Relaxed structures: CuCNS

In CuCNS, one Cu atom in 8 was replaced by Fe or Pt. All runs used one cell of 32 atoms, in which the atoms and the lattice relaxed.

CuCNS (R3m), relaxed in PBE0-1/3:
{"group": "R3m", "cell": {"a": 3.899, "c": 16.409}, "sites": [["C", "3a", 0, 0, 0.1873], ["Cu", "3a", 0, 0, 0.9991], ["N", "3a", 0, 0, 0.1172], ["S", "3a", 0, 0, 0.2887]]}

Fe substituting for Cu in CuCNS (R3m), 1 in 8, spin-polarized, relaxed in r2SCAN:
{"group": "R3m", "cell": {"a": 7.588, "c": 32.736}, "sites": [["C", "3a", 0, 0, 0.092], ["C", "3a", 0, 0, 0.594], ["C", "9b", 0.1667, 0.3334, 0.4274], ["C", "9b", 0.1699, 0.3399, 0.9267], ["Cu", "3a", 0, 0, 0.5008], ["Cu", "9b", 0.0003, 0.5001, 0.0009], ["Cu", "9b", 0.1687, 0.3373, 0.8336], ["Fe", "3a", 0, 0, 0.998], ["N", "3a", 0, 0, 0.0563], ["N", "3a", 0, 0, 0.5584], ["N", "9b", 0.1669, 0.3338, 0.3918], ["N", "9b", 0.1695, 0.339, 0.8912], ["S", "3a", 0, 0, 0.1428], ["S", "3a", 0, 0, 0.6448], ["S", "9b", 0.1668, 0.3337, 0.4781], ["S", "9b", 0.1684, 0.3369, 0.9778]]}

Fe substituting for Cu in CuCNS (R3m), 1 in 8, spin-polarized, relaxed in PBEsol:
{"group": "R3m", "cell": {"a": 7.507, "c": 32.544}, "sites": [["C", "3a", 0, 0, 0.4058], ["C", "3a", 0, 0, 0.9092], ["C", "9b", 0.0065, 0.5033, 0.4064], ["C", "9b", 0.1669, 0.3337, 0.2391], ["Cu", "3a", 0, 0, 0.499], ["Cu", "9b", 0.0055, 0.5027, 0.4997], ["Cu", "9b", 0.1673, 0.3346, 0.3324], ["Fe", "3a", 0, 0, 0.0026], ["N", "3a", 0, 0, 0.4418], ["N", "3a", 0, 0, 0.9454], ["N", "9b", 0.0068, 0.5034, 0.4424], ["N", "9b", 0.1668, 0.3337, 0.2751], ["S", "3a", 0, 0, 0.3546], ["S", "3a", 0, 0, 0.8579], ["S", "9b", 0.0004, 0.5002, 0.8547], ["S", "9b", 0.0006, 0.5003, 0.3549]]}

Fe substituting for Cu in CuCNS (R3m), 1 in 8, spin-polarized, relaxed in r2SCAN+rVV10:
{"group": "R3m", "cell": {"a": 7.514, "c": 32.739}, "sites": [["C", "3a", 0, 0, 0.0919], ["C", "3a", 0, 0, 0.594], ["C", "9b", 0.1667, 0.3335, 0.4273], ["C", "9b", 0.1701, 0.3402, 0.9267], ["Cu", "3a", 0, 0, 0.501], ["Cu", "9b", 0.0001, 0.5, 0.0011], ["Cu", "9b", 0.1686, 0.3373, 0.8337], ["Fe", "3a", 0, 0, 0.9981], ["N", "3a", 0, 0, 0.0561], ["N", "3a", 0, 0, 0.5584], ["N", "9b", 0.1669, 0.3339, 0.3917], ["N", "9b", 0.1696, 0.3392, 0.8911], ["S", "3a", 0, 0, 0.1427], ["S", "3a", 0, 0, 0.6447], ["S", "9b", 0.1668, 0.3337, 0.478], ["S", "9b", 0.1685, 0.337, 0.9777]]}

Fe substituting for Cu in CuCNS (R3m), 1 in 8, spin-polarized, relaxed in PBE0-1/3:
{"group": "R3m", "cell": {"a": 7.818, "c": 32.819}, "sites": [["C", "3a", 0, 0, 0.093], ["C", "3a", 0, 0, 0.594], ["C", "9b", 0.1668, 0.3336, 0.4273], ["C", "9b", 0.1695, 0.339, 0.9269], ["Cu", "3a", 0, 0, 0.4998], ["Cu", "9b", 0.1668, 0.3337, 0.3333], ["Cu", "9b", 0.1678, 0.3356, 0.8327], ["Fe", "3a", 0, 0, 0.9979], ["N", "3a", 0, 0, 0.0579], ["N", "3a", 0, 0, 0.5589], ["N", "9b", 0.167, 0.334, 0.3923], ["N", "9b", 0.169, 0.3381, 0.8918], ["S", "3a", 0, 0, 0.1437], ["S", "3a", 0, 0, 0.6446], ["S", "9b", 0.1668, 0.3336, 0.478], ["S", "9b", 0.1688, 0.3375, 0.9777]]}

Fe substituting for Cu in CuCNS (R3m), 1 in 8, spin-polarized, relaxed in HSE06:
{"group": "R3m", "cell": {"a": 7.798, "c": 32.829}, "sites": [["C", "3a", 0, 0, 0.406], ["C", "3a", 0, 0, 0.9073], ["C", "9b", 0.0002, 0.5001, 0.906], ["C", "9b", 0.0055, 0.5028, 0.4065], ["Cu", "3a", 0, 0, 0.5], ["Cu", "9b", 0.0001, 0.5001, 0.9999], ["Cu", "9b", 0.0028, 0.5014, 0.5005], ["Fe", "3a", 0, 0, 0.0021], ["N", "3a", 0, 0, 0.4412], ["N", "3a", 0, 0, 0.9426], ["N", "9b", 0.0005, 0.5003, 0.9412], ["N", "9b", 0.0048, 0.5024, 0.4417], ["S", "3a", 0, 0, 0.3553], ["S", "3a", 0, 0, 0.8566], ["S", "9b", 0.0002, 0.5001, 0.8553], ["S", "9b", 0.0036, 0.5018, 0.3556]]}

Pt substituting for Cu in CuCNS (R3m), 1 in 8, relaxed in r2SCAN:
{"group": "R3m", "cell": {"a": 7.553, "c": 33.01}, "sites": [["C", "3a", 0, 0, 0.4077], ["C", "3a", 0, 0, 0.9004], ["C", "9b", 0.0009, 0.5005, 0.9078], ["C", "9b", 0.0038, 0.5019, 0.4069], ["Cu", "3a", 0, 0, 0.5002], ["Cu", "9b", 0.168, 0.336, 0.334], ["Cu", "9b", 0.1704, 0.3409, 0.8324], ["N", "3a", 0, 0, 0.443], ["N", "3a", 0, 0, 0.9357], ["N", "9b", 0.001, 0.5005, 0.9431], ["N", "9b", 0.171, 0.342, 0.7755], ["Pt", "3a", 0, 0, 0.996], ["S", "3a", 0, 0, 0.3572], ["S", "3a", 0, 0, 0.8504], ["S", "9b", 0, 0.5, 0.8573], ["S", "9b", 0.0009, 0.5004, 0.3565]]}

Pt substituting for Cu in CuCNS (R3m), 1 in 8, relaxed in PBEsol:
{"group": "R3m", "cell": {"a": 7.495, "c": 32.845}, "sites": [["C", "3a", 0, 0, 0.0991], ["C", "3a", 0, 0, 0.5925], ["C", "9b", 0.1671, 0.3342, 0.4257], ["C", "9b", 0.1698, 0.3397, 0.9264], ["Cu", "3a", 0, 0, 0.4998], ["Cu", "9b", 0.0016, 0.5008, 0.9995], ["Cu", "9b", 0.0067, 0.5034, 0.5008], ["N", "3a", 0, 0, 0.0634], ["N", "3a", 0, 0, 0.5568], ["N", "9b", 0.0065, 0.5033, 0.5574], ["N", "9b", 0.1672, 0.3343, 0.3901], ["Pt", "3a", 0, 0, 0.0035], ["S", "3a", 0, 0, 0.1494], ["S", "3a", 0, 0, 0.6433], ["S", "9b", 0.1667, 0.3334, 0.4766], ["S", "9b", 0.1676, 0.3352, 0.9772]]}

Pt substituting for Cu in CuCNS (R3m), 1 in 8, relaxed in r2SCAN+rVV10:
{"group": "R3m", "cell": {"a": 7.478, "c": 33.022}, "sites": [["C", "3a", 0, 0, 0.4079], ["C", "3a", 0, 0, 0.9], ["C", "9b", 0.0013, 0.5006, 0.908], ["C", "9b", 0.0028, 0.5014, 0.4069], ["Cu", "3a", 0, 0, 0.5003], ["Cu", "9b", 0.1675, 0.335, 0.3339], ["Cu", "9b", 0.171, 0.342, 0.8322], ["N", "3a", 0, 0, 0.4432], ["N", "3a", 0, 0, 0.9353], ["N", "9b", 0.0015, 0.5007, 0.9433], ["N", "9b", 0.1722, 0.3444, 0.7755], ["Pt", "3a", 0, 0, 0.9953], ["S", "3a", 0, 0, 0.3575], ["S", "3a", 0, 0, 0.85], ["S", "9b", 0.001, 0.5005, 0.3565], ["S", "9b", 0.1667, 0.3334, 0.1909]]}

Pt substituting for Cu in CuCNS (R3m), 1 in 8, relaxed in HSE06:
{"group": "R3m", "cell": {"a": 7.739, "c": 33.057}, "sites": [["C", "3a", 0, 0, 0.0984], ["C", "3a", 0, 0, 0.5928], ["C", "9b", 0.1668, 0.3336, 0.426], ["C", "9b", 0.1677, 0.3354, 0.9267], ["Cu", "3a", 0, 0, 0.4994], ["Cu", "9b", 0.0045, 0.5022, 0.9989], ["Cu", "9b", 0.005, 0.5025, 0.5002], ["N", "3a", 0, 0, 0.0634], ["N", "3a", 0, 0, 0.5578], ["N", "9b", 0.0003, 0.5002, 0.0576], ["N", "9b", 0.0045, 0.5022, 0.5584], ["Pt", "3a", 0, 0, 0.0017], ["S", "3a", 0, 0, 0.1485], ["S", "3a", 0, 0, 0.6432], ["S", "9b", 0.002, 0.501, 0.6439], ["S", "9b", 0.1667, 0.3335, 0.4764]]}
